Relaxed structures: AgNiIn

Films of AgNiIn with (100) faces were cut to different thicknesses. Each has the bulk's composition, and bare surfaces. The in-plane lattice was held at the bulk's, and all atoms relaxed.

AgNiIn (I4mm), relaxed in PBEsol (VASP):
{"group": "I4mm", "cell": {"a": 3.156, "c": 9.458}, "sites": [["Ag", "2a", 0, 0, 0.0102], ["In", "2a", 0, 0, 0.3183], ["Ni", "2a", 0, 0, 0.6715]]}

AgNiIn (I4mm), relaxed in RPBE (our DFT code):
{"group": "I4mm", "cell": {"a": 3.239, "c": 9.885}, "sites": [["Ag", "2a", 0, 0, 0.011], ["In", "2a", 0, 0, 0.3161], ["Ni", "2a", 0, 0, 0.6729]]}

AgNiIn (I4mm), relaxed in r2SCAN (our DFT code):
{"group": "I4mm", "cell": {"a": 3.157, "c": 9.659}, "sites": [["Ag", "2a", 0, 0, 0.0109], ["In", "2a", 0, 0, 0.3167], ["Ni", "2a", 0, 0, 0.6723]]}

AgNiIn (I4mm), relaxed in LDA (SIESTA):
{"group": "I4mm", "cell": {"a": 3.117, "c": 9.436}, "sites": [["Ag", "2a", 0, 0, 0.0112], ["In", "2a", 0, 0, 0.3182], ["Ni", "2a", 0, 0, 0.6705]]}

The (100) surface of AgNiIn (I4mm), 4.7 Å film, relaxed in PBEsol (VASP):
9
Lattice="9.4559 0 0 0 3.1564 0 0 0 16.1415" pbc="T T F"
In 7.804 1.578 6.263
Ag 4.96 1.578 6.63
Ni 1.429 1.578 6.841
In 3.064 0 8.071
Ni 6.535 0 8.071
Ag 9.293 0 8.071
Ni 1.429 1.578 9.3
Ag 4.96 1.578 9.511
In 7.804 1.578 9.879

The (100) surface of AgNiIn (I4mm), 4.7 Å film, relaxed in RPBE (our DFT code):
9
Lattice="9.8856 0 0 0 3.2385 0 0 0 16.1415" pbc="T T F"
In 8.147 1.619 6.16
Ag 5.207 1.619 6.587
Ni 1.492 1.619 6.845
In 3.193 0 8.071
Ni 6.858 0 8.071
Ag 9.684 0 8.071
Ni 1.492 1.619 9.297
Ag 5.207 1.619 9.555
In 8.147 1.619 9.982

The (100) surface of AgNiIn (I4mm), 4.7 Å film, relaxed in r2SCAN (our DFT code):
9
Lattice="9.6568 0 0 0 3.1576 0 0 0 16.1415" pbc="T T F"
In 7.954 1.579 6.25
Ag 5.081 1.579 6.633
Ni 1.46 1.579 6.863
In 3.119 0 8.071
Ni 6.694 0 8.071
Ag 9.48 0 8.071
Ni 1.46 1.579 9.279
Ag 5.081 1.579 9.508
In 7.954 1.579 9.891

The (100) surface of AgNiIn (I4mm), 4.7 Å film, relaxed in LDA (SIESTA):
9
Lattice="9.4274 0 0 0 3.1185 0 0 0 16.1415" pbc="T T F"
In 7.786 1.559 6.26
Ag 4.96 1.559 6.635
Ni 1.408 1.559 6.864
In 3.059 0 8.071
Ni 6.51 0 8.071
Ag 9.259 0 8.071
Ni 1.408 1.559 9.277
Ag 4.96 1.559 9.507
In 7.786 1.559 9.881

The (100) surface of AgNiIn (I4mm), 6.3 Å film, relaxed in PBEsol (VASP):
12
Lattice="9.4559 0 0 0 3.1564 0 0 0 17.7122" pbc="T T F"
Ag 5.22 1.578 6.551
In 7.959 1.578 6.607
Ni 1.048 1.578 6.919
In 2.971 0 7.416
Ni 6.575 0 8.301
Ag 9.323 0 8.529
Ag 4.595 1.578 9.183
Ni 1.847 1.578 9.411
In 7.699 1.578 10.296
Ni 5.776 0 10.793
In 3.231 0 11.105
Ag 0.492 0 11.161

The (100) surface of AgNiIn (I4mm), 6.3 Å film, relaxed in RPBE (our DFT code):
12
Lattice="9.8856 0 0 0 3.2385 0 0 0 17.7122" pbc="T T F"
Ag 5.493 1.619 6.44
In 8.337 1.619 6.564
Ni 1.072 1.619 6.925
In 3.076 0 7.306
Ni 6.892 0 8.302
Ag 9.729 0 8.587
Ag 4.786 1.619 9.125
Ni 1.95 1.619 9.41
In 8.019 1.619 10.407
Ni 6.015 0 10.787
In 3.394 0 11.148
Ag 0.55 0 11.272

The (100) surface of AgNiIn (I4mm), 6.3 Å film, relaxed in r2SCAN (our DFT code):
12
Lattice="9.6568 0 0 0 3.1576 0 0 0 17.7122" pbc="T T F"
Ag 5.354 1.579 6.524
In 8.134 1.579 6.622
Ni 1.051 1.579 6.945
In 3.009 0 7.368
Ni 6.735 0 8.312
Ag 9.515 0 8.568
Ag 4.687 1.579 9.144
Ni 1.907 1.579 9.4
In 7.837 1.579 10.344
Ni 5.879 0 10.767
In 3.306 0 11.09
Ag 0.526 0 11.188

The (100) surface of AgNiIn (I4mm), 6.3 Å film, relaxed in LDA (SIESTA):
12
Lattice="9.4274 0 0 0 3.1185 0 0 0 17.7122" pbc="T T F"
Ag 5.229 1.559 6.549
In 7.944 1.559 6.592
Ni 1.028 1.559 6.965
In 2.955 0 7.379
Ni 6.554 0 8.314
Ag 9.287 0 8.56
Ag 4.573 1.559 9.152
Ni 1.84 1.559 9.398
In 7.669 1.559 10.334
Ni 5.742 0 10.747
In 3.23 0 11.12
Ag 0.515 0 11.163

The (100) surface of AgNiIn (I4mm), 7.9 Å film, relaxed in PBEsol (VASP):
15
Lattice="9.4559 0 0 0 3.1564 0 0 0 19.2829" pbc="T T F"
In 8.009 1.578 6.348
Ag 4.956 1.578 6.589
Ni 1.24 1.578 6.761
In 2.987 0 7.828
Ni 6.503 0 7.873
Ag 0.004 0 8.297
Ni 1.829 1.578 9.641
Ag 4.725 1.578 9.641
In 7.511 1.578 9.641
Ag 0.004 0 10.986
Ni 6.503 0 11.409
In 2.987 0 11.455
Ni 1.24 1.578 12.522
Ag 4.956 1.578 12.693
In 8.009 1.578 12.935

The (100) surface of AgNiIn (I4mm), 7.9 Å film, relaxed in RPBE (our DFT code):
15
Lattice="9.8856 0 0 0 3.2385 0 0 0 19.2829" pbc="T T F"
In 8.45 1.619 6.155
Ag 5.194 1.619 6.573
Ni 1.253 1.619 6.664
In 3.045 0 7.735
Ni 6.946 0 7.706
Ag 9.858 0 8.268
Ni 1.922 1.619 9.641
Ag 4.865 1.619 9.641
In 7.749 1.619 9.641
Ag 9.858 0 11.015
In 3.045 0 11.548
Ni 6.946 0 11.577
Ni 1.253 1.619 12.619
Ag 5.194 1.619 12.71
In 8.45 1.619 13.128

The (100) surface of AgNiIn (I4mm), 7.9 Å film, relaxed in r2SCAN (our DFT code):
15
Lattice="9.6568 0 0 0 3.1576 0 0 0 19.2829" pbc="T T F"
In 8.252 1.579 6.258
Ni 1.231 1.579 6.744
Ag 5.062 1.579 6.682
In 2.978 0 7.8
Ni 6.784 0 7.755
Ag 9.63 0 8.299
Ni 1.855 1.579 9.641
Ag 4.77 1.579 9.641
In 7.583 1.579 9.641
Ag 9.63 0 10.984
In 2.978 0 11.483
Ni 6.784 0 11.527
Ni 1.231 1.579 12.539
Ag 5.062 1.579 12.601
In 8.252 1.579 13.025

The (100) surface of AgNiIn (I4mm), 7.9 Å film, relaxed in LDA (SIESTA):
15
Lattice="9.4274 0 0 0 3.1185 0 0 0 19.2829" pbc="T T F"
In 7.98 1.559 6.363
Ag 4.954 1.559 6.615
Ni 1.241 1.559 6.803
In 2.981 0 7.852
Ni 6.473 0 7.899
Ag 0.002 0 8.305
Ni 1.801 1.559 9.641
Ag 4.727 1.559 9.641
In 7.487 1.559 9.641
Ag 0.002 0 10.978
In 2.981 0 11.431
Ni 6.473 0 11.383
Ni 1.241 1.559 12.48
Ag 4.954 1.559 12.668
In 7.98 1.559 12.919

The (100) surface of AgNiIn (I4mm), 9.4 Å film, relaxed in PBEsol (VASP):
18
Lattice="9.4559 0 0 0 3.1564 0 0 0 20.8537" pbc="T T F"
Ag 5.207 1.578 6.516
In 7.982 1.578 6.515
Ni 1.016 1.578 6.799
In 3.023 0 7.128
Ni 6.546 0 8.094
Ag 9.397 0 8.61
Ni 2.009 1.578 8.989
Ag 4.672 1.578 9.347
In 7.427 1.578 9.971
In 2.699 0 10.883
Ag 9.4 0 11.507
Ni 6.736 0 11.865
Ag 4.67 1.578 12.243
Ni 1.818 1.578 12.76
In 7.751 1.578 13.726
Ni 5.744 0 14.054
Ag 0.479 0 14.338
In 3.254 0 14.338

The (100) surface of AgNiIn (I4mm), 9.4 Å film, relaxed in RPBE (our DFT code):
18
Lattice="9.8856 0 0 0 3.2385 0 0 0 20.8537" pbc="T T F"
Ag 5.469 1.619 6.375
In 8.362 1.619 6.445
Ni 1.035 1.619 6.688
In 3.122 0 6.832
Ni 6.872 0 8.033
Ag 9.862 0 8.635
Ni 2.182 1.619 8.828
Ag 4.856 1.619 9.238
In 7.667 1.619 10.016
In 2.724 0 10.838
Ag 9.799 0 11.615
Ni 7.125 0 12.025
Ag 4.919 1.619 12.219
Ni 1.929 1.619 12.82
In 8.065 1.619 14.022
Ni 5.978 0 14.166
In 3.419 0 14.408
Ag 0.527 0 14.479

The (100) surface of AgNiIn (I4mm), 9.4 Å film, relaxed in r2SCAN (our DFT code):
18
Lattice="9.6568 0 0 0 3.1576 0 0 0 20.8537" pbc="T T F"
Ag 5.326 1.579 6.513
In 8.148 1.579 6.566
Ni 0.999 1.579 6.769
In 3.039 0 6.904
Ni 6.709 0 8.111
Ag 9.64 0 8.672
Ni 2.141 1.579 8.857
Ag 4.761 1.579 9.296
In 7.52 1.579 10.034
In 2.692 0 10.82
Ag 9.59 0 11.557
Ni 6.969 0 11.997
Ag 4.812 1.579 12.182
Ni 1.881 1.579 12.743
In 7.867 1.579 13.949
Ni 5.828 0 14.085
Ag 0.498 0 14.34
In 3.32 0 14.288

The (100) surface of AgNiIn (I4mm), 9.4 Å film, relaxed in LDA (SIESTA):
18
Lattice="9.4274 0 0 0 3.1185 0 0 0 20.8537" pbc="T T F"
In 7.966 1.559 6.519
Ag 5.207 1.559 6.552
Ni 0.998 1.559 6.856
In 3.004 0 7.143
Ni 6.541 0 8.11
Ag 9.377 0 8.652
Ni 1.995 1.559 9.006
Ag 4.658 1.559 9.338
In 7.391 1.559 9.982
In 2.678 0 10.872
Ag 9.371 0 11.515
Ni 6.709 0 11.848
Ag 4.664 1.559 12.202
Ni 1.828 1.559 12.744
In 7.717 1.559 13.71
Ni 5.712 0 13.998
Ag 0.493 0 14.301
In 3.252 0 14.335
